Relaxed structures: Cr3Sn

In Cr3Sn, every Cr atom was replaced by Zr, Nb or Ta. Each began in the structure of Cr3Sn, and the atoms and the lattice relaxed within its symmetry.

Cr3Sn (Pm-3n), relaxed in AM05 (VASP):
{"group": "Pm-3n", "cell": {"a": 4.722}, "sites": [["Cr", "6c", 0, 0.5, 0.25], ["Sn", "2a", 0, 0, 0]]}

Cr3Sn (Pm-3n), relaxed in r2SCAN-L (VASP):
{"group": "Pm-3n", "cell": {"a": 4.761}, "sites": [["Cr", "6c", 0, 0.5, 0.25], ["Sn", "2a", 0, 0, 0]]}

Zr3Sn (Pm-3n), relaxed in PBEsol (our DFT code):
{"group": "Pm-3n", "cell": {"a": 5.565}, "sites": [["Sn", "2a", 0, 0, 0], ["Zr", "6c", 0, 0.5, 0.25]]}

Zr3Sn (Pm-3n), relaxed in AM05 (VASP):
{"group": "Pm-3n", "cell": {"a": 5.568}, "sites": [["Sn", "2a", 0, 0, 0], ["Zr", "6c", 0, 0.5, 0.25]]}

Zr3Sn (Pm-3n), relaxed in r2SCAN-L (VASP):
{"group": "Pm-3n", "cell": {"a": 5.638}, "sites": [["Sn", "2a", 0, 0, 0], ["Zr", "6c", 0, 0.5, 0.25]]}

Zr3Sn (Pm-3n), relaxed in HSE06 (our DFT code):
{"group": "Pm-3n", "cell": {"a": 5.624}, "sites": [["Sn", "2a", 0, 0, 0], ["Zr", "6c", 0, 0.5, 0.25]]}

Nb3Sn (Pm-3n), relaxed in PBEsol (our DFT code):
{"group": "Pm-3n", "cell": {"a": 5.258}, "sites": [["Nb", "6c", 0, 0.5, 0.25], ["Sn", "2a", 0, 0, 0]]}

Nb3Sn (Pm-3n), relaxed in AM05 (VASP):
{"group": "Pm-3n", "cell": {"a": 5.271}, "sites": [["Nb", "6c", 0, 0.5, 0.25], ["Sn", "2a", 0, 0, 0]]}

Nb3Sn (Pm-3n), relaxed in r2SCAN-L (VASP):
{"group": "Pm-3n", "cell": {"a": 5.313}, "sites": [["Nb", "6c", 0, 0.5, 0.25], ["Sn", "2a", 0, 0, 0]]}

Ta3Sn (Pm-3n), relaxed in PBEsol (our DFT code):
{"group": "Pm-3n", "cell": {"a": 5.261}, "sites": [["Sn", "2a", 0, 0, 0], ["Ta", "6c", 0, 0.5, 0.25]]}

Ta3Sn (Pm-3n), relaxed in AM05 (VASP):
{"group": "Pm-3n", "cell": {"a": 5.259}, "sites": [["Sn", "2a", 0, 0, 0], ["Ta", "6c", 0, 0.5, 0.25]]}
